Relaxed structures: Ag3Au3Sb2

Hydrostatic pressure was applied to Ag3Au3Sb2. The atoms and the lattice relaxed at each pressure.

Ag3Au3Sb2 (R3m), at 4 GPa, relaxed in PBEsol (VASP):
{"group": "R3m", "cell": {"a": 4.702, "c": 23.013}, "sites": [["Ag", "3a", 0, 0, 0.1235], ["Ag", "3a", 0, 0, 0.3759], ["Ag", "3a", 0, 0, 0.6265], ["Au", "3a", 0, 0, 0.2503], ["Au", "3a", 0, 0, 0.7496], ["Au", "3a", 0, 0, 0.8738], ["Sb", "3a", 0, 0, 0.5012], ["Sb", "3a", 0, 0, 0.9992]]}

Ag3Au3Sb2 (R3m), at 8 GPa, relaxed in PBEsol (VASP):
{"group": "R3m", "cell": {"a": 4.658, "c": 22.802}, "sites": [["Ag", "3a", 0, 0, 0.3739], ["Ag", "3a", 0, 0, 0.6243], ["Ag", "3a", 0, 0, 0.8761], ["Au", "3a", 0, 0, 0.1259], ["Au", "3a", 0, 0, 0.2505], ["Au", "3a", 0, 0, 0.7495], ["Sb", "3a", 0, 0, 0.0005], ["Sb", "3a", 0, 0, 0.4992]]}

Ag3Au3Sb2 (R3m), at 16 GPa, relaxed in PBEsol (VASP):
{"group": "R3m", "cell": {"a": 4.586, "c": 22.462}, "sites": [["Ag", "3a", 0, 0, 0.1243], ["Ag", "3a", 0, 0, 0.3755], ["Ag", "3a", 0, 0, 0.6256], ["Au", "3a", 0, 0, 0.2507], ["Au", "3a", 0, 0, 0.7493], ["Au", "3a", 0, 0, 0.8744], ["Sb", "3a", 0, 0, 0.5003], ["Sb", "3a", 0, 0, 0.9999]]}
